Relaxed structures: Pb5C4Ge

Biaxial strain was applied to Pb5C4Ge in the (001) plane. Positive strain is tensile. Indices refer to the conventional cell of the ordered crystal (I-4m2). The atoms and the rest of the lattice relaxed, so that the only stress is the imposed one.

Pb5C4Ge (I-4m2), -0.5% biaxial strain in the (001) plane, relaxed in r2SCAN:
{"group": "I-4m2", "cell": {"a": 3.825, "c": 28.79}, "sites": [["C", "4e", 0, 0, 0.1127], ["C", "4e", 0, 0, 0.2955], ["Ge", "2b", 0, 0, 0.5], ["Pb", "2c", 0, 0.5, 0.25], ["Pb", "4f", 0, 0.5, 0.0672], ["Pb", "4f", 0, 0.5, 0.6593]]}

Pb5C4Ge (I-4m2), -0.5% biaxial strain in the (001) plane, relaxed in PBEsol:
{"group": "I-4m2", "cell": {"a": 3.794, "c": 28.814}, "sites": [["C", "4e", 0, 0, 0.1133], ["C", "4e", 0, 0, 0.2953], ["Ge", "2b", 0, 0, 0.5], ["Pb", "2c", 0, 0.5, 0.25], ["Pb", "4f", 0, 0.5, 0.0679], ["Pb", "4f", 0, 0.5, 0.6596]]}

Pb5C4Ge (I-4m2), -0.5% biaxial strain in the (001) plane, relaxed in HSE06:
{"group": "I-4m2", "cell": {"a": 3.796, "c": 28.657}, "sites": [["C", "4e", 0, 0, 0.1132], ["C", "4e", 0, 0, 0.2954], ["Ge", "2b", 0, 0, 0.5], ["Pb", "2c", 0, 0.5, 0.25], ["Pb", "4f", 0, 0.5, 0.0677], ["Pb", "4f", 0, 0.5, 0.6596]]}

Pb5C4Ge (I-4m2), +0.5% biaxial strain in the (001) plane, relaxed in r2SCAN:
{"group": "I-4m2", "cell": {"a": 3.863, "c": 28.509}, "sites": [["C", "4e", 0, 0, 0.1127], ["C", "4e", 0, 0, 0.2955], ["Ge", "2b", 0, 0, 0.5], ["Pb", "2c", 0, 0.5, 0.25], ["Pb", "4f", 0, 0.5, 0.0672], ["Pb", "4f", 0, 0.5, 0.6594]]}

Pb5C4Ge (I-4m2), +0.5% biaxial strain in the (001) plane, relaxed in PBEsol:
{"group": "I-4m2", "cell": {"a": 3.832, "c": 28.504}, "sites": [["C", "4e", 0, 0, 0.1132], ["C", "4e", 0, 0, 0.2954], ["Ge", "2b", 0, 0, 0.5], ["Pb", "2c", 0, 0.5, 0.25], ["Pb", "4f", 0, 0.5, 0.0678], ["Pb", "4f", 0, 0.5, 0.6596]]}

Pb5C4Ge (I-4m2), +0.5% biaxial strain in the (001) plane, relaxed in HSE06:
{"group": "I-4m2", "cell": {"a": 3.835, "c": 28.377}, "sites": [["C", "4e", 0, 0, 0.1131], ["C", "4e", 0, 0, 0.2954], ["Ge", "2b", 0, 0, 0.5], ["Pb", "2c", 0, 0.5, 0.25], ["Pb", "4f", 0, 0.5, 0.0677], ["Pb", "4f", 0, 0.5, 0.6596]]}

Pb5C4Ge (I-4m2), +1% biaxial strain in the (001) plane, relaxed in r2SCAN:
{"group": "I-4m2", "cell": {"a": 3.882, "c": 28.368}, "sites": [["C", "4e", 0, 0, 0.1128], ["C", "4e", 0, 0, 0.2955], ["Ge", "2b", 0, 0, 0.5], ["Pb", "2c", 0, 0.5, 0.25], ["Pb", "4f", 0, 0.5, 0.0673], ["Pb", "4f", 0, 0.5, 0.6594]]}

Pb5C4Ge (I-4m2), +1% biaxial strain in the (001) plane, relaxed in PBEsol:
{"group": "I-4m2", "cell": {"a": 3.851, "c": 28.355}, "sites": [["C", "4e", 0, 0, 0.1132], ["C", "4e", 0, 0, 0.2954], ["Ge", "2b", 0, 0, 0.5], ["Pb", "2c", 0, 0.5, 0.25], ["Pb", "4f", 0, 0.5, 0.0678], ["Pb", "4f", 0, 0.5, 0.6597]]}

Pb5C4Ge (I-4m2), +1% biaxial strain in the (001) plane, relaxed in HSE06:
{"group": "I-4m2", "cell": {"a": 3.854, "c": 28.219}, "sites": [["C", "4e", 0, 0, 0.1131], ["C", "4e", 0, 0, 0.2954], ["Ge", "2b", 0, 0, 0.5], ["Pb", "2c", 0, 0.5, 0.25], ["Pb", "4f", 0, 0.5, 0.0676], ["Pb", "4f", 0, 0.5, 0.6596]]}

Pb5C4Ge (I-4m2), +1% biaxial strain in the (001) plane, other dimensions held, relaxed in r2SCAN:
{"group": "I-4m2", "cell": {"a": 3.882, "c": 28.647}, "sites": [["C", "4e", 0, 0, 0.1128], ["C", "4e", 0, 0, 0.2955], ["Ge", "2b", 0, 0, 0.5], ["Pb", "2c", 0, 0.5, 0.25], ["Pb", "4f", 0, 0.5, 0.0674], ["Pb", "4f", 0, 0.5, 0.6595]]}

Pb5C4Ge (I-4m2), +1% biaxial strain in the (001) plane, other dimensions held, relaxed in PBEsol:
{"group": "I-4m2", "cell": {"a": 3.851, "c": 28.656}, "sites": [["C", "4e", 0, 0, 0.1133], ["C", "4e", 0, 0, 0.2953], ["Ge", "2b", 0, 0, 0.5], ["Pb", "2c", 0, 0.5, 0.25], ["Pb", "4f", 0, 0.5, 0.068], ["Pb", "4f", 0, 0.5, 0.6597]]}

Pb5C4Ge (I-4m2), +1% biaxial strain in the (001) plane, other dimensions held, relaxed in HSE06:
{"group": "I-4m2", "cell": {"a": 3.854, "c": 28.521}, "sites": [["C", "4e", 0, 0, 0.1133], ["C", "4e", 0, 0, 0.2953], ["Ge", "2b", 0, 0, 0.5], ["Pb", "2c", 0, 0.5, 0.25], ["Pb", "4f", 0, 0.5, 0.0679], ["Pb", "4f", 0, 0.5, 0.6597]]}
